Computed properties of LaLuO3 (I4/mcm)

LaLuO3 was modelled from LaAlO3 (I4/mcm) by replacing Al by Lu.

Structure relaxed by PBE in our DFT code. Also run on that structure: the hybrid HSE06 (our DFT code). Relaxed separately: the machine-learned potential SevenNet-0.

Computing times, on virtual CPUs of a shared Intel Xeon (Granite Rapids) server
Method | k-points | One run
PBE (our DFT code) | 7×7×7 | 1.7 min on 1 CPU
r2SCAN (VASP) | 7×7×7 | not given
HSE06 (our DFT code) | 4×4×4 | 3 min on 2 CPUs
SevenNet-0 | n/a | under 1 s on 1 CPU
One run is the wall time to compute the 10-atom cell from scratch, at fixed geometry with those k-points, plus any analysis of its bands, orbitals and charges, which differs between methods.

A machine-learned potential finds that this structure, once disturbed, distorts and gains at least 118 meV per atom. The HSE06 k-mesh misses a band edge, which was reached by a step of 0.29 eV along the PBE bands.

The crystal is tetragonal (I4/mcm). Its primitive cell in JSON:
{"lattice_angstrom": [[-2.966, 2.966, 4.2286], [2.966, -2.966, 4.2286], [2.966, 2.966, -4.2286]], "species": ["O", "O", "O", "O", "O", "O", "Lu", "Lu", "La", "La"], "fractional": [[0.8369, 0.3369, 0.1737], [0.1631, 0.6631, 0.8263], [0.3369, 0.1631, 0.5], [0.6631, 0.8369, 0.5], [0.75, 0.75, 0.0], [0.25, 0.25, 0.0], [0.0, 0.0, 0.0], [0.5, 0.5, 0.0], [0.75, 0.25, 0.5], [0.25, 0.75, 0.5]]}

At 0 K, PBE finds it unstable, with imaginary vibration at the zone centre (down to 210i cm⁻¹).

Method | Band gap (eV) | Formation energy (eV/atom) | Volume per atom (Å³) | Harmonic-mean electron mass (m_e)
PBE | 2.44 | −3.328 | 14.88 | 1.012
HSE06 | 4.06 | n/a | n/a | n/a
SevenNet-0 | n/a | −3.477 | 14.64 | n/a

In PBE the gap is direct; the valence edge is mainly O p and Lu f; the conduction edge is mainly La d. In Quantum ESPRESSO, PBE gives a band gap of 3.06 eV.